Orthorhombic AgNbSeS2 from first principles

This crystal was derived from AgNbSe3 (Cmcm) by replacing 66.7% of the Se by S in an ordered pattern.

Method
Structure relaxed by r2SCAN in the program VASP. Also run on that structure: SG4 (VASP). Relaxed separately: PBEsol (GPAW) and the machine-learned potential PET-OMAD-S.

Computing times, on virtual CPUs of a shared Intel Xeon server
Method | k-points | One run
r2SCAN (VASP) | 10×10×4 | not given
r2SCAN (GPAW) | 10×10×4 | 7.4 min on 8 CPUs
PBEsol (GPAW) | 10×10×4 | 2.4 min on 8 CPUs
SG4 (VASP) | 10×10×4 | not given
HSE06 (VASP) | 10×10×4 | not given
PET-OMAD-S | n/a | under 1 s on 1 CPU
One run is the wall time to compute the 10-atom cell from scratch, at fixed geometry with those k-points, plus any analysis of its bands, orbitals and charges, which differs between methods. HSE06 (VASP) takes its exact exchange from every second k-point along each axis.

The formation energy's elemental references include the S8 molecule. SG4 is a GGA for solids, built on the semiclassical atom's expansion to fourth order. The density of states is a broadened average over interpolated bands, and can be 20% or more from the value at the Fermi level itself.

Structure
The crystal is orthorhombic (Cmc21). Its primitive cell in extended XYZ format, in Å:
10
Lattice="-3.4452 0 0 -1.7226 7.0209 0 0 0 -7.9655" pbc="T T T"
S -1.723 5.602 -5.936
S -3.445 1.419 -1.954
S -3.445 4.497 -3.501
S -1.723 2.524 -7.484
Se -1.723 2.253 -4.615
Se -3.445 4.768 -0.633
Nb -3.445 3.715 -6.042
Nb -1.723 3.306 -2.06
Ag -3.445 0.181 -7.784
Ag -1.723 6.84 -3.801

Stability
At 0 K, PET-OMAD-S finds no imaginary vibration in a supercell of 40 atoms.

Properties
Formation energy (eV/atom): r2SCAN gives −0.752, PBEsol gives −0.697, PET-OMAD-S gives −0.679
Volume per atom (Å³): r2SCAN gives 19.27, PBEsol gives 18.44, PET-OMAD-S gives 18.47
Bulk modulus (GPa): PET-OMAD-S gives 87
Density of states within 0.4 eV of E_F (states/eV per atom): r2SCAN gives 0.09, PBEsol gives 0.15, SG4 gives 0.14

It has no band gap in r2SCAN, and the states at the Fermi level are mainly Nb d and S p.